Computed properties of ReMo2PtTe8 (P2/m)

ReMo2PtTe8 was built from TaMo2PtSe8 (P2/m; itself made from PtSe2 by substitution) by replacing Ta by V, then replacing Se by Te, then replacing V by Re.

Method
We optimised the atoms and lattice with plane-wave rev-vdW-DF2 in VASP, keeping the symmetry. We then ran mTASK (VASP) on the result. For comparison we relaxed it with r2SCAN+rVV10 (VASP).

Computing times, on virtual CPUs of a shared Intel Xeon server
Method | k-points | One run
rev-vdW-DF2 (VASP) | 5×9×3 | 2.8 min on 8 CPUs
r2SCAN+rVV10 (VASP) | 5×9×3 | 2.7 min on 16 CPUs
mTASK (VASP) | 5×9×3 | 3.8 min on 6 CPUs
One run is the wall time to compute the 12-atom cell from scratch, at fixed geometry with those k-points, plus any analysis of its bands, orbitals and charges, which differs between methods.

A machine-learned potential finds that this structure, once disturbed, distorts and gains at least 142 meV per atom. mTASK is a more strongly nonlocal form of the meta-GGA TASK, made for the gaps of low-dimensional materials. The density of states is a broadened average over interpolated bands, and can be 20% or more from the value at the Fermi level itself.

Properties
Property | Method and value
Formation energy (eV/atom) | rev-vdW-DF2 gives 0.009, r2SCAN+rVV10 gives −0.034
Volume per atom (Å³) | rev-vdW-DF2 gives 25.45, r2SCAN+rVV10 gives 25.76
Density of states within 0.4 eV of E_F (states/eV per atom) | rev-vdW-DF2 gives 0.84, r2SCAN+rVV10 gives 0.77, mTASK gives 0.70

It has no band gap in rev-vdW-DF2, and the states at the Fermi level are mainly Mo d, Re d and Te p.

Structure
data_ReMo2PtTe8
_symmetry_space_group_name_H-M 'P2/m'
_symmetry_Int_Tables_number 10
_cell_length_a 6.701
_cell_length_b 3.69
_cell_length_c 12.358
_cell_angle_alpha 90
_cell_angle_beta 91.57
_cell_angle_gamma 90
loop_
_atom_site_label
_atom_site_fract_x
_atom_site_fract_y
_atom_site_fract_z
Te1 0.1662 0.5 0.3719
Te2 0.3347 0 0.1371
Te3 0.8359 0.5 0.1391
Te4 0.329 0 0.6252
Mo1 0 0 0
Mo2 0.5 0.5 0
Re1 0 0 0.5
Pt1 0.5 0.5 0.5